Relaxed structures: Al6P2As3Sb

In Al6P2As3Sb, a fraction x of the Al atoms was replaced by In. Every composition used one cell of 12 atoms with 6 of these sites, and the atoms and the lattice relaxed.

Al6P2As3Sb (Cm), relaxed in r2SCAN+D4 (our DFT code):
{"group": "Cm", "cell": {"a": 6.929, "b": 12.002, "c": 6.585, "beta": 90.0}, "sites": [["Al", "2a", 0.1755, 0.5, 0.9733], ["Al", "2a", 0.3136, 0, 0.5035], ["Al", "4b", 0.1632, 0.1707, 0.9992], ["Al", "4b", 0.3423, 0.3238, 0.5153], ["As", "2a", 0.3284, 0, 0.8762], ["As", "4b", 0.1648, 0.1681, 0.3739], ["P", "4b", 0.3366, 0.3305, 0.8766], ["Sb", "2a", 0.1687, 0.5, 0.3731]]}

Al6P2As3Sb (Cm), relaxed in PBEsol+D3 (SIESTA):
{"group": "Cm", "cell": {"a": 6.946, "b": 12.031, "c": 6.605, "beta": 90.0}, "sites": [["Al", "2a", 0.1764, 0.5, 0.9732], ["Al", "2a", 0.3138, 0, 0.503], ["Al", "4b", 0.1629, 0.1711, 0.9988], ["Al", "4b", 0.342, 0.3239, 0.5163], ["As", "2a", 0.3286, 0, 0.8762], ["As", "4b", 0.1645, 0.1683, 0.3734], ["P", "4b", 0.3367, 0.3305, 0.8769], ["Sb", "2a", 0.1689, 0.5, 0.3728]]}

Al5InP2As3Sb (P1), relaxed in PBE (our DFT code):
12
Lattice="0.0039 -6.1349 -3.5425 -0.0023 6.1409 -3.5528 6.7342 -0.0034 -0.0016" pbc="T T T"
Al 3.351 0.037 -4.848
As 0.874 0.124 -4.694
Al 3.262 3.98 -4.719
P 0.873 -4.17 -4.633
Al 3.266 -4.016 -4.644
As 4.245 -4.075 -2.379
Al 0.018 -4.037 -2.391
Sb 4.25 -0.002 -2.353
In 6.718 4.043 -2.393
As 4.045 4.072 -2.384
Al 0.187 -0.001 -2.295
P 0.871 -2.077 -1.293

Al2In4P2As3Sb (P1), relaxed in PBE (our DFT code):
12
Lattice="0.0141 -6.3859 -3.6813 -0.011 6.3803 -3.6716 6.9722 -0.0138 -0.0031" pbc="T T T"
In 3.479 0.023 -5.058
As 0.808 0.11 -5
P 0.797 4.103 -4.947
In 3.387 4.091 -4.877
Al 3.385 -4.151 -4.792
P 0.981 -4.226 -4.745
As 4.504 -4.241 -2.608
Al 0.042 -4.197 -2.515
In -0.003 4.17 -2.451
In 0.156 0.018 -2.37
Sb 4.299 0.102 -2.372
As 4.287 4.114 -2.393

Al2In4P2As3Sb (P1), relaxed in r2SCAN+D4 (our DFT code):
12
Lattice="0.0147 -6.3016 -3.6325 -0.0114 6.2954 -3.6217 6.8859 -0.0143 -0.0033" pbc="T T T"
In 3.432 0.021 -4.99
As 0.798 0.104 -4.933
P 0.787 4.05 -4.878
In 3.346 4.036 -4.808
P 0.967 -4.17 -4.685
Al 3.348 -4.095 -4.731
As 4.446 -4.187 -2.568
Al 0.035 -4.147 -2.479
In -0.006 4.119 -2.417
As 4.238 4.064 -2.361
In 0.158 0.017 -2.343
Sb 4.252 0.096 -2.344

Al2In4P2As3Sb (P1), relaxed in PBEsol+D3 (SIESTA):
12
Lattice="0.0134 -6.296 -3.6284 -0.0115 6.292 -3.6214 6.8921 -0.0136 -0.0019" pbc="T T T"
In 3.437 0.025 -4.987
As 0.801 0.102 -4.924
P 0.788 4.056 -4.872
In 3.344 4.035 -4.81
P 0.963 -4.164 -4.683
Al 3.345 -4.096 -4.73
As 4.451 -4.182 -2.565
Al 0.035 -4.141 -2.474
In -0.007 4.114 -2.415
As 4.245 4.064 -2.366
In 0.154 0.021 -2.335
Sb 4.26 0.092 -2.345

AlIn5P2As3Sb (P1), relaxed in PBE (our DFT code):
12
Lattice="0.0114 -6.4733 -3.7375 -0.0062 6.4632 -3.7199 7.0691 -0.0096 -0.0052" pbc="T T T"
In 3.531 -0.018 -5.102
P 1.032 -4.288 -4.956
As 0.858 -0.01 -5.004
Al 3.433 -4.207 -4.917
In 3.441 4.194 -4.917
P 0.851 4.27 -4.945
In 0.015 -4.262 -2.555
As 4.392 -4.298 -2.642
In 0.004 4.223 -2.488
In 0.167 0.021 -2.404
Sb 4.395 0.107 -2.408
As 4.38 4.171 -2.427

In6P2As3Sb (Cm), relaxed in PBE (our DFT code):
{"group": "Cm", "cell": {"a": 7.556, "b": 13.086, "c": 7.174, "beta": 90.0}, "sites": [["As", "2a", 0.1705, 0.5, 0.124], ["As", "4b", 0.3353, 0.3318, 0.626], ["In", "2a", 0.1838, 0.5, 0.4975], ["In", "2a", 0.3242, 0, 0.023], ["In", "4b", 0.1592, 0.1747, 0.4853], ["In", "4b", 0.3368, 0.3292, 0.0017], ["P", "4b", 0.1638, 0.169, 0.1236], ["Sb", "2a", 0.3314, 0, 0.6263]]}

In6P2As3Sb (Cm), relaxed in PBEsol+D3 (SIESTA):
{"group": "Cm", "cell": {"a": 7.433, "b": 12.881, "c": 7.064, "beta": 90.01}, "sites": [["As", "2a", 0.329, 0, 0.8762], ["As", "4b", 0.165, 0.1682, 0.3735], ["In", "2a", 0.1752, 0.5, 0.977], ["In", "2a", 0.3168, 0, 0.5024], ["In", "4b", 0.1631, 0.1706, 0.9988], ["In", "4b", 0.3409, 0.3254, 0.5148], ["P", "4b", 0.336, 0.3309, 0.8768], ["Sb", "2a", 0.169, 0.5, 0.3728]]}
